Relaxed structures: CuPN2

A uniaxial stress strained CuPN2 along [001]. Positive strain is tensile. The atoms and the rest of the lattice relaxed, so that the only stress is the imposed one.

CuPN2 (I-42d), relaxed in TM (VASP):
{"group": "I-42d", "cell": {"a": 4.463, "c": 7.665}, "sites": [["Cu", "4a", 0, 0, 0], ["N", "8d", 0.1669, 0.75, 0.625], ["P", "4b", 0, 0, 0.5]]}

CuPN2 (I-42d), relaxed in AM05 (SIESTA):
{"group": "I-42d", "cell": {"a": 4.444, "c": 7.764}, "sites": [["Cu", "4a", 0, 0, 0], ["N", "8d", 0.1748, 0.75, 0.625], ["P", "4b", 0, 0, 0.5]]}

CuPN2 (I-42d), +0.8% uniaxial strain along [001], relaxed in r2SCAN (VASP):
{"group": "I-42d", "cell": {"a": 4.447, "c": 7.732}, "sites": [["Cu", "4a", 0, 0, 0], ["N", "8d", 0.1646, 0.75, 0.625], ["P", "4b", 0, 0, 0.5]]}

CuPN2 (I-42d), +0.8% uniaxial strain along [001], relaxed in PBEsol (VASP):
{"group": "I-42d", "cell": {"a": 4.405, "c": 7.818}, "sites": [["Cu", "4a", 0, 0, 0], ["N", "8d", 0.1718, 0.75, 0.625], ["P", "4b", 0, 0, 0.5]]}

CuPN2 (I-42d), +0.8% uniaxial strain along [001], relaxed in TM (VASP):
{"group": "I-42d", "cell": {"a": 4.449, "c": 7.726}, "sites": [["Cu", "4a", 0, 0, 0], ["N", "8d", 0.1671, 0.75, 0.625], ["P", "4b", 0, 0, 0.5]]}

CuPN2 (I-42d), +0.8% uniaxial strain along [001], relaxed in AM05 (SIESTA):
{"group": "I-42d", "cell": {"a": 4.43, "c": 7.826}, "sites": [["Cu", "4a", 0, 0, 0], ["N", "8d", 0.1751, 0.75, 0.625], ["P", "4b", 0, 0, 0.5]]}

CuPN2 (I-42d), +1.6% uniaxial strain along [001], relaxed in r2SCAN (VASP):
{"group": "I-42d", "cell": {"a": 4.433, "c": 7.794}, "sites": [["Cu", "4a", 0, 0, 0], ["N", "8d", 0.1649, 0.75, 0.625], ["P", "4b", 0, 0, 0.5]]}

CuPN2 (I-42d), +1.6% uniaxial strain along [001], relaxed in PBEsol (VASP):
{"group": "I-42d", "cell": {"a": 4.392, "c": 7.88}, "sites": [["Cu", "4a", 0, 0, 0], ["N", "8d", 0.172, 0.75, 0.625], ["P", "4b", 0, 0, 0.5]]}

CuPN2 (I-42d), +1.6% uniaxial strain along [001], relaxed in TM (VASP):
{"group": "I-42d", "cell": {"a": 4.435, "c": 7.787}, "sites": [["Cu", "4a", 0, 0, 0], ["N", "8d", 0.1673, 0.75, 0.625], ["P", "4b", 0, 0, 0.5]]}

CuPN2 (I-42d), +1.6% uniaxial strain along [001], relaxed in AM05 (SIESTA):
{"group": "I-42d", "cell": {"a": 4.417, "c": 7.888}, "sites": [["Cu", "4a", 0, 0, 0], ["N", "8d", 0.1753, 0.75, 0.625], ["P", "4b", 0, 0, 0.5]]}

CuPN2 (I-42d), +2.4% uniaxial strain along [001], relaxed in r2SCAN (VASP):
{"group": "I-42d", "cell": {"a": 4.42, "c": 7.855}, "sites": [["Cu", "4a", 0, 0, 0], ["N", "8d", 0.1651, 0.75, 0.625], ["P", "4b", 0, 0, 0.5]]}

CuPN2 (I-42d), +2.4% uniaxial strain along [001], relaxed in PBEsol (VASP):
{"group": "I-42d", "cell": {"a": 4.38, "c": 7.942}, "sites": [["Cu", "4a", 0, 0, 0], ["N", "8d", 0.1722, 0.75, 0.625], ["P", "4b", 0, 0, 0.5]]}

CuPN2 (I-42d), +2.4% uniaxial strain along [001], relaxed in TM (VASP):
{"group": "I-42d", "cell": {"a": 4.421, "c": 7.848}, "sites": [["Cu", "4a", 0, 0, 0], ["N", "8d", 0.1676, 0.75, 0.625], ["P", "4b", 0, 0, 0.5]]}

CuPN2 (I-42d), +2.4% uniaxial strain along [001], relaxed in AM05 (SIESTA):
{"group": "I-42d", "cell": {"a": 4.404, "c": 7.95}, "sites": [["Cu", "4a", 0, 0, 0], ["N", "8d", 0.1756, 0.75, 0.625], ["P", "4b", 0, 0, 0.5]]}

CuPN2 (I-42d), +2.4% uniaxial strain along [001], other dimensions held, relaxed in r2SCAN (VASP):
{"group": "I-42d", "cell": {"a": 4.46, "c": 7.855}, "sites": [["Cu", "4a", 0, 0, 0], ["N", "8d", 0.1632, 0.75, 0.625], ["P", "4b", 0, 0, 0.5]]}

CuPN2 (I-42d), +2.4% uniaxial strain along [001], other dimensions held, relaxed in PBEsol (VASP):
{"group": "I-42d", "cell": {"a": 4.419, "c": 7.942}, "sites": [["Cu", "4a", 0, 0, 0], ["N", "8d", 0.1705, 0.75, 0.625], ["P", "4b", 0, 0, 0.5]]}

CuPN2 (I-42d), +2.4% uniaxial strain along [001], other dimensions held, relaxed in TM (VASP):
{"group": "I-42d", "cell": {"a": 4.463, "c": 7.848}, "sites": [["Cu", "4a", 0, 0, 0], ["N", "8d", 0.1657, 0.75, 0.625], ["P", "4b", 0, 0, 0.5]]}

CuPN2 (I-42d), +2.4% uniaxial strain along [001], other dimensions held, relaxed in AM05 (SIESTA):
{"group": "I-42d", "cell": {"a": 4.444, "c": 7.95}, "sites": [["Cu", "4a", 0, 0, 0], ["N", "8d", 0.1739, 0.75, 0.625], ["P", "4b", 0, 0, 0.5]]}
